Computed properties of NiCdCuAl (F-43m)

NiCdCuAl was built from NiAgCuAl (F-43m; itself made from Cu3Al by substitution) by replacing Ag by Pt, then replacing Pt by Cd.

The geometry is from PBE (Quantum ESPRESSO, 45 Ry cutoff) under symmetry constraints. Values from the machine-learned potential MACE-MPA-0 and PBEsol (GPAW) follow a separate relaxation.

Computing times, on virtual CPUs of a shared server
Method | k-points | One run
PBE (Quantum ESPRESSO) | 11×11×11 | 81 s on 2 CPUs
PBEsol (GPAW) | 11×11×11 | not given
r2SCAN (VASP) | 11×11×11 | not given
MACE-MPA-0 | n/a | under 1 s on 1 CPU
One run is the wall time to compute the 4-atom cell from scratch, at fixed geometry with those k-points, plus any analysis of its bands, orbitals and charges, which differs between methods.

A machine-learned potential finds that this structure, once disturbed, distorts and gains at least 167 meV per atom. The density of states is a broadened average over interpolated bands, and can be 20% or more from the value at the Fermi level itself. The properties listed below are for a state with no moment on Ni. The Fermi velocity is from interpolated bands, which at times puts it 10 to 20% too low.

The crystal is cubic, F-43m (No. 216), with a = 6.136 Å. Its sites are Al 4a (0, 0, 0); Ni 4b (0, 0, 1/2); Cu 4c (1/4, 1/4, 1/4); Cd 4d (1/4, 1/4, 3/4).

Method | Formation energy (eV/atom) | Volume per atom (Å³) | Density of states at E_F (states/eV per atom) | Mean Fermi velocity (10⁵ m/s)
PBE | 0.030 | 14.44 | 0.40 | 8.3
MACE-MPA-0 | 0.036 | 14.32 | n/a | n/a
PBEsol | n/a | 13.74 | 0.37 | 8.6

It has no band gap in PBE.

At 0 K, MACE-MPA-0 finds it unstable against strain. In PBE it is unstable against its elements.